Computed properties of SrCaAl2O6 (P4/mmm)

This crystal was modelled from SrCaFe2O6 (P4/mmm; itself made from SrFeO3 by substitution) by replacing Fe by Al.

The geometry is from PBE (Quantum ESPRESSO, 60 Ry cutoff) under symmetry constraints. Values from the machine-learned potential CHGNet 0.3.0 follow a separate relaxation.

Computing times, on virtual CPUs of a shared server
Method | k-points | One run
PBE (Quantum ESPRESSO) | 6×6×9 | 1.7 min on 6 CPUs
CHGNet 0.3.0 | n/a | under 1 s on 1 CPU
One run is the wall time to compute the 10-atom cell from scratch, at fixed geometry with those k-points, plus any analysis of its bands, orbitals and charges, which differs between methods.

The density of states is a broadened average over interpolated bands, and can be 20% or more from the value at the Fermi level itself.

Property | Method and value
Formation energy (eV/atom) | PBE gives −2.587
Volume per atom (Å³) | PBE gives 10.95, CHGNet 0.3.0 gives 10.90
Bulk modulus (GPa) | CHGNet 0.3.0 gives 133
Density of states at E_F (states/eV per atom) | PBE gives 0.65

It has no band gap in PBE, and the states at the Fermi level are mainly O p.

At 0 K, CHGNet 0.3.0 finds no imaginary vibration in a supercell of 80 atoms.

The crystal is tetragonal (P4/mmm). Its primitive cell in extended XYZ format, in Å:
10
Lattice="5.3729 0 0 0 5.3729 0 0 0 3.7925" pbc="T T T"
O 1.324 1.324 1.896
O 0 2.686 0
O 4.049 1.324 1.896
O 4.049 4.049 1.896
O 2.686 0 0
O 1.324 4.049 1.896
Ca 0 0 0
Al 0 2.686 1.896
Al 2.686 0 1.896
Sr 2.686 2.686 0